Relaxed structures: Pt3Cu5

One point defect at a time was put into Pt3Cu5: Pt-on-Cu antisite (site 1 of 3); Pt-on-Cu antisite (site 2 of 3); Pt vacancy. The perfect cell has 32 atoms. Its lattice was held, and the atoms relaxed.

Pt3Cu5 (R-3m), relaxed in r2SCAN+D3(BJ):
{"group": "R-3m", "cell": {"a": 5.333, "c": 12.598}, "sites": [["Cu", "3a", 0, 0, 0], ["Cu", "3b", 0, 0, 0.5], ["Cu", "9e", 0, 0.5, 0], ["Pt", "9d", 0, 0.5, 0.5]]}

A neutral Pt-on-Cu antisite (site 1 of 3) in Pt3Cu5 (R-3m), 32-atom cell, relaxed in r2SCAN:
{"group": "R-3m", "cell": {"a": 10.729, "c": 12.679}, "sites": [["Cu", "3b", 0, 0, 0.5], ["Cu", "9d", 0, 0.5, 0.5], ["Cu", "9e", 0, 0.5, 0], ["Cu", "18f", 0, 0.2503, 0], ["Cu", "18h", 0.0839, 0.1679, 0.6652], ["Pt", "3a", 0, 0, 0], ["Pt", "18g", 0, 0.2498, 0.5], ["Pt", "18h", 0.0839, 0.1678, 0.1712]]}

A neutral Pt-on-Cu antisite (site 1 of 3) in Pt3Cu5 (R-3m), 32-atom cell, relaxed in PBEsol:
{"group": "R-3m", "cell": {"a": 10.666, "c": 12.636}, "sites": [["Cu", "3b", 0, 0, 0.5], ["Cu", "9d", 0, 0.5, 0.5], ["Cu", "9e", 0, 0.5, 0], ["Cu", "18f", 0, 0.2505, 0], ["Cu", "18h", 0.0838, 0.1676, 0.6653], ["Pt", "3a", 0, 0, 0], ["Pt", "18g", 0, 0.2498, 0.5], ["Pt", "18h", 0.0839, 0.1678, 0.1707]]}

A neutral Pt-on-Cu antisite (site 2 of 3) in Pt3Cu5 (R-3m), 32-atom cell, relaxed in r2SCAN:
{"group": "R-3m", "cell": {"a": 10.729, "c": 12.679}, "sites": [["Cu", "3a", 0, 0, 0], ["Cu", "9d", 0, 0.5, 0.5], ["Cu", "9e", 0, 0.5, 0], ["Cu", "18f", 0, 0.249, 0], ["Cu", "18h", 0.0854, 0.1707, 0.6682], ["Pt", "3b", 0, 0, 0.5], ["Pt", "18g", 0, 0.2523, 0.5], ["Pt", "18h", 0.0829, 0.1657, 0.1666]]}

A neutral Pt-on-Cu antisite (site 2 of 3) in Pt3Cu5 (R-3m), 32-atom cell, relaxed in PBEsol:
{"group": "R-3m", "cell": {"a": 10.666, "c": 12.636}, "sites": [["Cu", "3a", 0, 0, 0], ["Cu", "9d", 0, 0.5, 0.5], ["Cu", "9e", 0, 0.5, 0], ["Cu", "18f", 0, 0.2491, 0], ["Cu", "18h", 0.0852, 0.1703, 0.6682], ["Pt", "3b", 0, 0, 0.5], ["Pt", "18g", 0, 0.2522, 0.5], ["Pt", "18h", 0.0829, 0.1658, 0.1665]]}

A neutral Pt vacancy in Pt3Cu5 (R-3m), 32-atom cell, relaxed in r2SCAN:
{"group": "C2/m", "cell": {"a": 10.48, "b": 10.729, "c": 7.499, "beta": 91.93}, "sites": [["Cu", "2c", 0, 0, 0.5], ["Cu", "2d", 0, 0.5, 0.5], ["Cu", "4e", 0.25, 0.25, 0], ["Cu", "4g", 0, 0.2523, 0], ["Cu", "4h", 0, 0.252, 0.5], ["Cu", "4i", 0.2446, 0.5, 0.0025], ["Cu", "4i", 0.2482, 0.5, 0.5003], ["Cu", "8j", 0.1237, 0.3782, 0.2429], ["Cu", "8j", 0.126, 0.1252, 0.2486], ["Pt", "2a", 0, 0, 0], ["Pt", "4f", 0.25, 0.25, 0.5], ["Pt", "8j", 0.1215, 0.377, 0.7564], ["Pt", "8j", 0.1253, 0.1254, 0.751]]}

A neutral Pt vacancy in Pt3Cu5 (R-3m), 32-atom cell, relaxed in PBEsol:
{"group": "C2/m", "cell": {"a": 10.435, "b": 10.666, "c": 7.461, "beta": 91.8}, "sites": [["Cu", "2c", 0, 0, 0.5], ["Cu", "2d", 0, 0.5, 0.5], ["Cu", "4e", 0.25, 0.25, 0], ["Cu", "4g", 0, 0.2522, 0], ["Cu", "4h", 0, 0.2519, 0.5], ["Cu", "4i", 0.245, 0.5, 0.0022], ["Cu", "4i", 0.2483, 0.5, 0.5002], ["Cu", "8j", 0.1236, 0.378, 0.243], ["Cu", "8j", 0.1259, 0.1253, 0.2486], ["Pt", "2a", 0, 0, 0], ["Pt", "4f", 0.25, 0.25, 0.5], ["Pt", "8j", 0.1218, 0.377, 0.7561], ["Pt", "8j", 0.1254, 0.1254, 0.751]]}

A neutral Pt vacancy in Pt3Cu5 (R-3m), 32-atom cell, relaxed in r2SCAN+D3(BJ):
{"group": "C2/m", "cell": {"a": 10.414, "b": 10.666, "c": 7.454, "beta": 91.96}, "sites": [["Cu", "2c", 0, 0, 0.5], ["Cu", "2d", 0, 0.5, 0.5], ["Cu", "4e", 0.25, 0.25, 0], ["Cu", "4g", 0, 0.2525, 0], ["Cu", "4h", 0, 0.2522, 0.5], ["Cu", "4i", 0.2443, 0.5, 0.0029], ["Cu", "4i", 0.2481, 0.5, 0.5004], ["Cu", "8j", 0.1237, 0.3786, 0.2421], ["Cu", "8j", 0.1262, 0.1252, 0.2485], ["Pt", "2a", 0, 0, 0], ["Pt", "4f", 0.25, 0.25, 0.5], ["Pt", "8j", 0.1212, 0.3771, 0.7571], ["Pt", "8j", 0.1252, 0.1255, 0.7509]]}
